Relaxed structures: Hf2ZrNb3N6

Biaxial strain was applied to Hf2ZrNb3N6 in the (0001) plane. Positive strain is tensile. The atoms and the rest of the lattice relaxed, so that the only stress is the imposed one.

Hf2ZrNb3N6 (P3m1), -1% biaxial strain in the (0001) plane, relaxed in LDA (VASP):
{"group": "P3m1", "cell": {"a": 3.101, "c": 15.434}, "sites": [["Hf", "1c", "2/3", "1/3", 0.0879], ["Hf", "1c", "2/3", "1/3", 0.5811], ["N", "1a", 0, 0, 0.0044], ["N", "1a", 0, 0, 0.4985], ["N", "1b", "1/3", "2/3", 0.1706], ["N", "1b", "1/3", "2/3", 0.6631], ["N", "1c", "2/3", "1/3", 0.3343], ["N", "1c", "2/3", "1/3", 0.8289], ["Nb", "1a", 0, 0, 0.2531], ["Nb", "1a", 0, 0, 0.7479], ["Nb", "1b", "1/3", "2/3", 0.4154], ["Zr", "1b", "1/3", "2/3", 0.9148]]}

Hf2ZrNb3N6 (P3m1), +1% biaxial strain in the (0001) plane, relaxed in LDA (VASP):
{"group": "P3m1", "cell": {"a": 3.163, "c": 15.121}, "sites": [["Hf", "1c", "2/3", "1/3", 0.0885], ["Hf", "1c", "2/3", "1/3", 0.5811], ["N", "1a", 0, 0, 0.0043], ["N", "1a", 0, 0, 0.498], ["N", "1b", "1/3", "2/3", 0.1713], ["N", "1b", "1/3", "2/3", 0.6631], ["N", "1c", "2/3", "1/3", 0.3343], ["N", "1c", "2/3", "1/3", 0.8288], ["Nb", "1a", 0, 0, 0.2541], ["Nb", "1a", 0, 0, 0.7482], ["Nb", "1b", "1/3", "2/3", 0.4143], ["Zr", "1b", "1/3", "2/3", 0.914]]}

Hf2ZrNb3N6 (P3m1), +2% biaxial strain in the (0001) plane, relaxed in LDA (VASP):
{"group": "P3m1", "cell": {"a": 3.195, "c": 14.981}, "sites": [["Hf", "1c", "2/3", "1/3", 0.0886], ["Hf", "1c", "2/3", "1/3", 0.5811], ["N", "1a", 0, 0, 0.0044], ["N", "1a", 0, 0, 0.4979], ["N", "1b", "1/3", "2/3", 0.1715], ["N", "1b", "1/3", "2/3", 0.663], ["N", "1c", "2/3", "1/3", 0.3343], ["N", "1c", "2/3", "1/3", 0.8288], ["Nb", "1a", 0, 0, 0.2546], ["Nb", "1a", 0, 0, 0.7482], ["Nb", "1b", "1/3", "2/3", 0.4139], ["Zr", "1b", "1/3", "2/3", 0.9138]]}

Hf2ZrNb3N6 (P3m1), +2% biaxial strain in the (0001) plane, other dimensions held, relaxed in LDA (VASP):
{"group": "P3m1", "cell": {"a": 3.195, "c": 15.262}, "sites": [["Hf", "1c", "2/3", "1/3", 0.0886], ["Hf", "1c", "2/3", "1/3", 0.581], ["N", "1a", 0, 0, 0.0045], ["N", "1a", 0, 0, 0.4982], ["N", "1b", "1/3", "2/3", 0.1712], ["N", "1b", "1/3", "2/3", 0.6627], ["N", "1c", "2/3", "1/3", 0.3343], ["N", "1c", "2/3", "1/3", 0.8289], ["Nb", "1a", 0, 0, 0.2542], ["Nb", "1a", 0, 0, 0.7483], ["Nb", "1b", "1/3", "2/3", 0.4142], ["Zr", "1b", "1/3", "2/3", 0.9139]]}
